Crystal record: Nb4V3MoCr16 (P-43m)

This crystal was built from NbCr2 (Fd-3m) by making a 1 + 1 superlattice of Nb and V (001) planes, then replacing 25% of the V by Mo in an ordered pattern.

Method
VASP relaxed the cell in r2SCAN, with PBE PAW potentials (V_sv, Cr, Nb_sv, Mo_sv), a 500 eV cutoff, Gaussian smearing of 0.1 eV. A copy was also relaxed with PBEsol (VASP) and the machine-learned potential PET-OMat-S.

Computing times, on virtual CPUs of a shared Intel Xeon server
Method | k-points | One run
r2SCAN (VASP) | 5×5×5 | 3.3 min on 6 CPUs
PBEsol (VASP) | 5×5×5 | 2.3 min on 6 CPUs
MS-PBEl (VASP) | 5×5×5 | 8.3 min on 2 CPUs
PET-OMat-S | n/a | under 1 s on 1 CPU
One run is the wall time to compute the 24-atom cell from scratch, at fixed geometry with those k-points, plus any analysis of its bands, orbitals and charges, which differs between methods.

The properties listed below are for a state with no moment on Cr. The density of states is a broadened average over interpolated bands, and can be 20% or more from the value at the Fermi level itself. A review of the runs doubts the formation energy from r2SCAN (VASP) and MS-PBEl (VASP), as the reference from which the result counts may be unsound.

Structure
Cubic, P-43m (No. 215), with a = 6.792 Å
Cr 12i (0.124, 0.374, 0.374), 4e (0.125, 0.125, 0.125)
Mo 1b (1/2, 1/2, 1/2)
V 3d (0, 0, 1/2)
Nb 4e (0.249, 0.249, 0.751)

Stability
At 0 K, PET-OMat-S finds no imaginary vibration at the zone centre. In r2SCAN it is unstable against its elements.

Properties
Formation energy (eV/atom): r2SCAN gives 0.210, PBEsol gives 0.022, PET-OMat-S gives 0.023
Volume per atom (Å³): r2SCAN gives 13.05, PBEsol gives 12.89, PET-OMat-S gives 13.36
Bulk modulus (GPa): PET-OMat-S gives 213
Density of states within 0.4 eV of E_F (states/eV per atom): r2SCAN gives 1.13, PBEsol gives 1.22

It has no band gap in r2SCAN, and the states at the Fermi level are mainly Cr d.